Crystal record: Cs2CuAuC4 (P4/mmm)

This crystal was derived from RbAuC2 (P4/mmm) by making a 1 + 1 superlattice of Au and Cu (001) planes, then replacing Rb by Cs.

Method
We optimised the atoms and lattice with plane-wave r2SCAN in VASP, keeping the symmetry. We then ran the hybrid HSE06 (Quantum ESPRESSO) on the result.

Computing times, on virtual CPUs of a shared Intel Xeon server
Method | k-points | One run
r2SCAN (VASP) | 6×6×3 | not given
r2SCAN (GPAW) | 6×6×3 | 6.4 min on 2 CPUs
r2SCAN+D3(BJ) (GPAW) | 6×6×3 | 3.1 min on 4 CPUs
HSE06 (Quantum ESPRESSO) | 3×3×2 | not given
DSH (VASP) | 3×3×2 | not given
One run is the wall time to compute the 8-atom cell from scratch, at fixed geometry with those k-points, plus any analysis of its bands, orbitals and charges, which differs between methods. One run of DSH (VASP) leaves out the run for its permittivity.

The HSE06 k-mesh misses a band edge, which was reached by a step of 0.31 eV along the r2SCAN bands. The formation energy's elemental references include diamond-cubic C.

Structure
data_Cs2CuAuC4
_symmetry_space_group_name_H-M 'P4/mmm'
_symmetry_Int_Tables_number 123
_cell_length_a 4.793
_cell_length_b 4.793
_cell_length_c 10.108
_cell_angle_alpha 90
_cell_angle_beta 90
_cell_angle_gamma 90
loop_
_atom_site_label
_atom_site_fract_x
_atom_site_fract_y
_atom_site_fract_z
C1 0.5 0.5 0.1812
C2 0.5 0.5 0.3044
Cs1 0 0 0.2538
Cu1 0.5 0.5 0
Au1 0.5 0.5 0.5

Properties
Band gap (eV): r2SCAN gives 1.91, HSE06 gives 2.76
Formation energy (eV/atom): r2SCAN gives 0.112
Volume per atom (Å³): r2SCAN gives 29.02
Bulk modulus (GPa): r2SCAN gives 31

In r2SCAN the gap is nearly direct; the valence edge is mainly Cu d and C p; the conduction edge is mainly C p and Au p. Local-orbital LDA in the program SIESTA disagrees on the formation energy, giving 0.468 eV/atom. The hybrid DSH in the program VASP disagrees on the band gap, giving 4.14 eV. All-electron WC in the program Elk has no result, as it failed a test of convergence.

Stability
At 0 K, BEEF-vdW in the program VASP finds no imaginary vibration at the zone centre, though local-orbital LDA in the program SIESTA finds almost no stiffness against one strain. In r2SCAN it is unstable against its elements.